Relaxed structures: InB5P3As3

In InB5P3As3, one As atom in 9 (next to 3 B and 1 In) was replaced by Si or Te. All runs used one cell of 36 atoms, in which the atoms and the lattice relaxed.

InB5P3As3 (Cm), relaxed in PBEsol:
{"group": "Cm", "cell": {"a": 11.313, "b": 3.333, "c": 10.04, "beta": 114.58}, "sites": [["As", "2a", 0.3006, 0.5, 0.5561], ["As", "2a", 0.3339, 0.5, 0.035], ["As", "2a", 0.4949, 0, 0.3234], ["B", "2a", 0.0084, 0, 0.9988], ["B", "2a", 0.1668, 0.5, 0.3053], ["B", "2a", 0.1676, 0.5, 0.8452], ["B", "2a", 0.3241, 0, 0.1482], ["B", "2a", 0.3348, 0, 0.6966], ["In", "2a", 0.0038, 0, 0.5151], ["P", "2a", 0.0057, 0.5, 0.8808], ["P", "2a", 0.1721, 0, 0.1953], ["P", "2a", 0.1873, 0, 0.7503]]}

Si substituting for As (next to 3 B and 1 In) in InB5P3As3 (Cm), 1 in 9, relaxed in r2SCAN:
36
Lattice="5.7286 -5.0257 -0.0224 5.7286 5.0257 -0.0224 -4.2017 0 9.0731" pbc="T T T"
As 3.675 -1.673 0.308
As 9.404 -0.003 0.286
As 3.673 1.675 0.304
B 8.824 -1.678 1.329
B 8.821 1.675 1.318
B 3.096 0.002 1.351
P 6.886 -1.687 1.775
P 1.158 0.012 1.797
P 6.892 1.675 1.756
B 0.628 -1.675 2.806
B 6.357 0 2.783
As 4.33 -3.35 2.92
As 4.333 0.034 2.934
B 0.642 1.675 2.881
As 4.333 3.316 2.934
In 3.605 -1.668 4.634
In -2.123 -0.008 4.656
In 3.501 1.675 4.67
As 1.144 -1.665 5.008
As 6.873 -0.01 4.986
Si 1.099 1.675 5.009
B 6.61 -1.71 6.215
B 0.882 0.035 6.237
B 6.618 1.675 6.23
P 4.726 -1.67 6.761
P -1.003 -0.005 6.783
P 4.729 1.675 6.751
B 4.098 0.002 7.635
B -1.631 -1.677 7.657
B -1.629 1.675 7.652
P 2.099 -3.35 7.961
P 2.088 0.001 7.951
P 2.088 3.349 7.951
B 1.636 -1.67 9.04
B 1.625 1.675 9.029
B -4.093 -0.005 9.063

Si substituting for As (next to 3 B and 1 In) in InB5P3As3 (Cm), 1 in 9, relaxed in PBEsol:
36
Lattice="5.6988 -4.9878 -0.025 5.6988 4.9878 -0.025 -4.184 0 9.0456" pbc="T T T"
As 3.664 -1.659 0.302
As 9.362 -0.004 0.277
As 3.659 1.663 0.294
B 8.774 -1.666 1.315
B 3.075 0.003 1.34
B 8.771 1.663 1.303
P 6.856 1.663 1.742
P 6.85 -1.674 1.762
P 1.151 0.012 1.787
B 0.636 -1.663 2.796
B 6.335 0 2.771
As 4.31 -3.325 2.899
As 4.314 0.046 2.912
B 0.648 1.663 2.865
As 4.314 3.279 2.912
In 3.581 -1.651 4.623
In -2.118 -0.012 4.648
In 3.464 1.663 4.672
As 1.118 -1.651 4.991
As 6.816 -0.011 4.966
Si 1.057 1.663 4.991
B 0.883 0.031 6.229
B 6.589 1.663 6.215
B 0.883 3.294 6.229
P 4.702 -1.657 6.744
P 4.706 1.663 6.736
P -0.996 -0.006 6.769
B -1.631 -1.665 7.632
B 4.068 0.002 7.607
B -1.629 1.663 7.623
P 2.085 -3.325 7.933
P 2.075 0.001 7.924
P 2.075 3.324 7.924
B 1.625 -1.658 9.012
B -4.074 -0.005 9.037
B 1.613 1.663 9.001

Te substituting for As (next to 3 B and 1 In) in InB5P3As3 (Cm), 1 in 9, relaxed in r2SCAN:
36
Lattice="5.5691 -4.9641 0.0016 5.5691 4.9641 0.0016 -4.0389 0 9.9513" pbc="T T T"
As 3.571 -1.652 0.336
As 9.141 -0.003 0.337
As 3.585 1.655 0.339
B 8.576 -1.656 1.422
B 3.007 0.001 1.42
B 8.559 1.655 1.416
P 6.65 -1.66 1.727
P 1.081 0.006 1.725
P 6.626 1.655 1.722
B 6.036 -3.309 2.478
B 6.024 -0.015 2.469
B 6.024 3.324 2.469
As 4.143 -3.309 3.114
As 4.138 -0.068 3.14
As 4.138 3.378 3.14
In 3.562 -1.689 5.217
In -2.007 0.034 5.215
In 4.121 1.655 5.171
Te 1.258 1.655 5.747
As 1.086 -1.709 5.939
As 6.655 0.054 5.941
B 0.965 -0.068 7.206
B 0.965 3.378 7.206
B 0.99 -3.309 7.256
P 4.616 -1.657 7.563
P -0.954 0.002 7.561
P 4.637 1.655 7.635
B -1.548 -1.645 8.499
B 4.021 -0.01 8.501
B -1.535 1.655 8.501
P 2.068 -0.01 8.846
P 2.068 3.319 8.846
P 2.085 -3.309 8.869
B 1.613 -1.657 9.897
B -3.956 0.003 9.895
B 1.61 1.655 9.877

Te substituting for As (next to 3 B and 1 In) in InB5P3As3 (Cm), 1 in 9, relaxed in PBEsol:
36
Lattice="5.551 -4.9371 -0.0092 5.551 4.9371 -0.0092 -4.0451 0 9.8678" pbc="T T T"
As 3.571 -1.645 0.322
As 9.122 -0.001 0.313
As 3.586 1.646 0.33
B 8.554 -1.645 1.393
B 3.003 0 1.402
B 8.536 1.646 1.389
P 6.638 -1.651 1.705
P 1.087 0.006 1.714
P 6.613 1.646 1.706
B 6.037 -3.291 2.479
B 6.022 -0.015 2.467
B 6.022 3.306 2.467
As 4.134 -3.291 3.083
As 4.127 -0.081 3.108
As 4.127 3.372 3.108
In 4.018 1.646 5.115
In 3.521 -1.681 5.173
In -2.03 0.036 5.182
Te 1.195 1.646 5.66
As 1.037 -1.695 5.846
As 6.588 0.05 5.837
B 0.948 -0.066 7.128
B 0.948 3.357 7.128
B 0.968 -3.291 7.169
P 4.589 -1.649 7.486
P -0.962 0.003 7.495
P 4.608 1.646 7.55
B -1.56 -1.636 8.418
B 3.991 -0.01 8.408
B -1.546 1.646 8.423
P 2.064 -3.291 8.777
P 2.049 -0.009 8.758
P 2.049 3.3 8.758
B 1.596 -1.649 9.806
B -3.955 0.003 9.815
B 1.596 1.646 9.789
